Relaxed structures: CsKSnCl6

The K and Cs atoms of CsKSnCl6 were arranged in different patterns on the sites that they share. All patterns used one cell of 18 atoms with 4 of these sites, and the atoms and the lattice relaxed.

CsKSnCl6 (I-4m2), relaxed in PBEsol (VASP):
{"group": "I-4m2", "cell": {"a": 7.184, "c": 10.162}, "sites": [["Cl", "4e", 0, 0, 0.2408], ["Cl", "8g", 0.2409, 0.2409, 0], ["Cs", "2c", 0, 0.5, 0.25], ["K", "2d", 0, 0.5, 0.75], ["Sn", "2a", 0, 0, 0]]}
